Relaxed structures: Mg3TiNi4

In Mg3TiNi4, one Ni atom in 16 (9-fold site) was replaced by Fe, Cu or Ag. All runs used one cell of 32 atoms, in which the atoms and the lattice relaxed.

Mg3TiNi4 (P4/mmm), relaxed in r2SCAN:
{"group": "P4/mmm", "cell": {"a": 2.974, "c": 12.462}, "sites": [["Mg", "1a", 0, 0, 0], ["Mg", "2g", 0, 0, 0.2522], ["Ni", "2h", 0.5, 0.5, 0.1256], ["Ni", "2h", 0.5, 0.5, 0.3909], ["Ti", "1b", 0, 0, 0.5]]}

Mg3TiNi4 (P4/mmm), relaxed in PBEsol:
{"group": "P4/mmm", "cell": {"a": 2.963, "c": 12.447}, "sites": [["Mg", "1a", 0, 0, 0], ["Mg", "2g", 0, 0, 0.2529], ["Ni", "2h", 0.5, 0.5, 0.1262], ["Ni", "2h", 0.5, 0.5, 0.3917], ["Ti", "1b", 0, 0, 0.5]]}

Mg3TiNi4 (P4/mmm), relaxed in r2SCAN+rVV10:
{"group": "P4/mmm", "cell": {"a": 2.967, "c": 12.399}, "sites": [["Mg", "1a", 0, 0, 0], ["Mg", "2g", 0, 0, 0.2521], ["Ni", "2h", 0.5, 0.5, 0.1256], ["Ni", "2h", 0.5, 0.5, 0.3903], ["Ti", "1b", 0, 0, 0.5]]}

Fe substituting for Ni (9-fold site) in Mg3TiNi4 (P4/mmm), 1 in 16, relaxed in r2SCAN:
{"group": "I4mm", "cell": {"a": 5.912, "c": 25.061}, "sites": [["Fe", "2a", 0, 0, 0.4468], ["Mg", "8c", 0.2496, 0.2496, 0.1239], ["Mg", "8c", 0.2498, 0.2498, 0.7502], ["Mg", "8c", 0.2499, 0.2499, 0.8761], ["Ni", "2a", 0, 0, 0.0552], ["Ni", "2a", 0, 0, 0.1878], ["Ni", "2a", 0, 0, 0.3139], ["Ni", "2a", 0, 0, 0.5563], ["Ni", "2a", 0, 0, 0.6868], ["Ni", "2a", 0, 0, 0.8129], ["Ni", "2a", 0, 0, 0.945], ["Ni", "4b", 0, 0.5, 0.0548], ["Ni", "4b", 0, 0.5, 0.1876], ["Ni", "4b", 0, 0.5, 0.3129], ["Ni", "4b", 0, 0.5, 0.444], ["Ti", "8c", 0.2471, 0.2471, 0.4989]]}

Fe substituting for Ni (9-fold site) in Mg3TiNi4 (P4/mmm), 1 in 16, relaxed in PBEsol:
{"group": "I4mm", "cell": {"a": 5.882, "c": 25.115}, "sites": [["Fe", "2a", 0, 0, 0.4484], ["Mg", "8c", 0.2493, 0.2493, 0.1234], ["Mg", "8c", 0.2498, 0.2498, 0.7502], ["Mg", "8c", 0.2498, 0.2498, 0.3766], ["Ni", "2a", 0, 0, 0.0544], ["Ni", "2a", 0, 0, 0.1874], ["Ni", "2a", 0, 0, 0.3141], ["Ni", "2a", 0, 0, 0.5566], ["Ni", "2a", 0, 0, 0.6863], ["Ni", "2a", 0, 0, 0.8133], ["Ni", "2a", 0, 0, 0.9452], ["Ni", "4b", 0, 0.5, 0.0543], ["Ni", "4b", 0, 0.5, 0.1872], ["Ni", "4b", 0, 0.5, 0.3134], ["Ni", "4b", 0, 0.5, 0.4443], ["Ti", "8c", 0.2466, 0.2466, 0.4988]]}

Fe substituting for Ni (9-fold site) in Mg3TiNi4 (P4/mmm), 1 in 16, relaxed in r2SCAN+rVV10:
{"group": "I4mm", "cell": {"a": 5.898, "c": 24.935}, "sites": [["Fe", "2a", 0, 0, 0.4466], ["Mg", "8c", 0.2496, 0.2496, 0.124], ["Mg", "8c", 0.2498, 0.2498, 0.7502], ["Mg", "8c", 0.2498, 0.2498, 0.8761], ["Ni", "2a", 0, 0, 0.0555], ["Ni", "2a", 0, 0, 0.1878], ["Ni", "2a", 0, 0, 0.3139], ["Ni", "2a", 0, 0, 0.5565], ["Ni", "2a", 0, 0, 0.6868], ["Ni", "2a", 0, 0, 0.8128], ["Ni", "2a", 0, 0, 0.9448], ["Ni", "4b", 0, 0.5, 0.0551], ["Ni", "4b", 0, 0.5, 0.1876], ["Ni", "4b", 0, 0.5, 0.3129], ["Ni", "4b", 0, 0.5, 0.4438], ["Ti", "8c", 0.2472, 0.2472, 0.4989]]}

Cu substituting for Ni (9-fold site) in Mg3TiNi4 (P4/mmm), 1 in 16, relaxed in r2SCAN:
{"group": "I4mm", "cell": {"a": 5.981, "c": 24.765}, "sites": [["Cu", "2a", 0, 0, 0.4399], ["Mg", "8c", 0.2474, 0.2474, 0.8757], ["Mg", "8c", 0.2494, 0.2494, 0.2497], ["Mg", "8c", 0.2495, 0.2495, 0.6243], ["Ni", "2a", 0, 0, 0.0551], ["Ni", "2a", 0, 0, 0.1868], ["Ni", "2a", 0, 0, 0.3126], ["Ni", "2a", 0, 0, 0.554], ["Ni", "2a", 0, 0, 0.6877], ["Ni", "2a", 0, 0, 0.8115], ["Ni", "2a", 0, 0, 0.9466], ["Ni", "4b", 0, 0.5, 0.056], ["Ni", "4b", 0, 0.5, 0.187], ["Ni", "4b", 0, 0.5, 0.312], ["Ni", "4b", 0, 0.5, 0.4468], ["Ti", "8c", 0.2491, 0.2491, 0.0009]]}

Cu substituting for Ni (9-fold site) in Mg3TiNi4 (P4/mmm), 1 in 16, relaxed in PBEsol:
{"group": "I4mm", "cell": {"a": 5.963, "c": 24.714}, "sites": [["Cu", "2a", 0, 0, 0.4405], ["Mg", "8c", 0.2473, 0.2473, 0.876], ["Mg", "8c", 0.2493, 0.2493, 0.2498], ["Mg", "8c", 0.2494, 0.2494, 0.624], ["Ni", "2a", 0, 0, 0.0547], ["Ni", "2a", 0, 0, 0.1865], ["Ni", "2a", 0, 0, 0.3131], ["Ni", "2a", 0, 0, 0.5534], ["Ni", "2a", 0, 0, 0.6875], ["Ni", "2a", 0, 0, 0.8118], ["Ni", "2a", 0, 0, 0.9469], ["Ni", "4b", 0, 0.5, 0.0554], ["Ni", "4b", 0, 0.5, 0.1868], ["Ni", "4b", 0, 0.5, 0.3123], ["Ni", "4b", 0, 0.5, 0.447], ["Ti", "8c", 0.2489, 0.2489, 0.0009]]}

Cu substituting for Ni (9-fold site) in Mg3TiNi4 (P4/mmm), 1 in 16, relaxed in r2SCAN+rVV10:
{"group": "I4mm", "cell": {"a": 5.965, "c": 24.654}, "sites": [["Cu", "2a", 0, 0, 0.4397], ["Mg", "8c", 0.2474, 0.2474, 0.8756], ["Mg", "8c", 0.2494, 0.2494, 0.2497], ["Mg", "8c", 0.2495, 0.2495, 0.6243], ["Ni", "2a", 0, 0, 0.0554], ["Ni", "2a", 0, 0, 0.1868], ["Ni", "2a", 0, 0, 0.3126], ["Ni", "2a", 0, 0, 0.5543], ["Ni", "2a", 0, 0, 0.6877], ["Ni", "2a", 0, 0, 0.8115], ["Ni", "2a", 0, 0, 0.9463], ["Ni", "4b", 0, 0.5, 0.0562], ["Ni", "4b", 0, 0.5, 0.187], ["Ni", "4b", 0, 0.5, 0.312], ["Ni", "4b", 0, 0.5, 0.4465], ["Ti", "8c", 0.2491, 0.2491, 0.0009]]}

Ag substituting for Ni (9-fold site) in Mg3TiNi4 (P4/mmm), 1 in 16, relaxed in r2SCAN:
{"group": "I4mm", "cell": {"a": 6.007, "c": 24.885}, "sites": [["Ag", "2a", 0, 0, 0.4339], ["Mg", "8c", 0.2403, 0.2403, 0.8736], ["Mg", "8c", 0.248, 0.248, 0.2489], ["Mg", "8c", 0.2496, 0.2496, 0.6251], ["Ni", "2a", 0, 0, 0.0568], ["Ni", "2a", 0, 0, 0.1865], ["Ni", "2a", 0, 0, 0.3129], ["Ni", "2a", 0, 0, 0.5563], ["Ni", "2a", 0, 0, 0.6879], ["Ni", "2a", 0, 0, 0.8077], ["Ni", "2a", 0, 0, 0.9487], ["Ni", "4b", 0, 0.5, 0.0572], ["Ni", "4b", 0, 0.5, 0.1869], ["Ni", "4b", 0, 0.5, 0.3102], ["Ni", "4b", 0, 0.5, 0.4486], ["Ti", "8c", 0.2472, 0.2472, 0.0033]]}

Ag substituting for Ni (9-fold site) in Mg3TiNi4 (P4/mmm), 1 in 16, relaxed in PBEsol:
{"group": "I4mm", "cell": {"a": 5.991, "c": 24.792}, "sites": [["Ag", "2a", 0, 0, 0.4346], ["Mg", "8c", 0.2404, 0.2404, 0.874], ["Mg", "8c", 0.2477, 0.2477, 0.249], ["Mg", "8c", 0.2492, 0.2492, 0.6248], ["Ni", "2a", 0, 0, 0.0566], ["Ni", "2a", 0, 0, 0.1861], ["Ni", "2a", 0, 0, 0.3137], ["Ni", "2a", 0, 0, 0.5555], ["Ni", "2a", 0, 0, 0.688], ["Ni", "2a", 0, 0, 0.808], ["Ni", "2a", 0, 0, 0.9487], ["Ni", "4b", 0, 0.5, 0.0566], ["Ni", "4b", 0, 0.5, 0.1868], ["Ni", "4b", 0, 0.5, 0.3105], ["Ni", "4b", 0, 0.5, 0.4487], ["Ti", "8c", 0.2468, 0.2468, 0.0032]]}

Ag substituting for Ni (9-fold site) in Mg3TiNi4 (P4/mmm), 1 in 16, relaxed in r2SCAN+rVV10:
{"group": "I4mm", "cell": {"a": 5.991, "c": 24.772}, "sites": [["Ag", "2a", 0, 0, 0.4338], ["Mg", "8c", 0.2403, 0.2403, 0.8736], ["Mg", "8c", 0.248, 0.248, 0.2489], ["Mg", "8c", 0.2495, 0.2495, 0.6251], ["Ni", "2a", 0, 0, 0.057], ["Ni", "2a", 0, 0, 0.1865], ["Ni", "2a", 0, 0, 0.3129], ["Ni", "2a", 0, 0, 0.5565], ["Ni", "2a", 0, 0, 0.6879], ["Ni", "2a", 0, 0, 0.8077], ["Ni", "2a", 0, 0, 0.9485], ["Ni", "4b", 0, 0.5, 0.0574], ["Ni", "4b", 0, 0.5, 0.1869], ["Ni", "4b", 0, 0.5, 0.3102], ["Ni", "4b", 0, 0.5, 0.4483], ["Ti", "8c", 0.2472, 0.2472, 0.0032]]}
